Relaxed structures: WSSe

Sheets with different numbers of (010) layers were taken from layered WSSe, stacked as in the bulk. Indices refer to the conventional cell of the ordered crystal (Imm2). On the hexagonal axes of the simpler crystal in which S and Se aren't told apart, (010) is of the type {0001}. Each sheet stands free in vacuum, and its atoms and in-plane lattice relaxed.

WSSe (Imm2), relaxed in PBE+D3(BJ) (VASP):
{"group": "Imm2", "cell": {"a": 3.217, "b": 25.143, "c": 5.563}, "sites": [["S", "4d", 0, 0.0623, 0.659], ["S", "4d", 0, 0.311, 0.3418], ["Se", "4d", 0, 0.1812, 0.3425], ["Se", "4d", 0, 0.4325, 0.6566], ["W", "2a", 0, 0, 0.3307], ["W", "2b", 0, 0.5, 0.3185], ["W", "4d", 0, 0.2501, 0.6754]]}

A sheet of WSSe (Imm2), 2 layers, relaxed in PBE+D3(BJ) (VASP):
12
Lattice="5.5665 0 0 0 3.2196 0 0 0 22.7123" pbc="T T F"
Se 1.912 0 6.482
S 4.69 1.61 6.625
W 3.796 0 8.186
W 0.949 1.61 8.188
S 4.686 1.61 9.751
Se 1.916 0 9.887
Se 0.872 1.61 12.765
S 3.659 0 12.961
W 1.804 0 14.493
W 4.583 1.61 14.496
S 0.874 1.61 16.023
Se 3.658 0 16.231
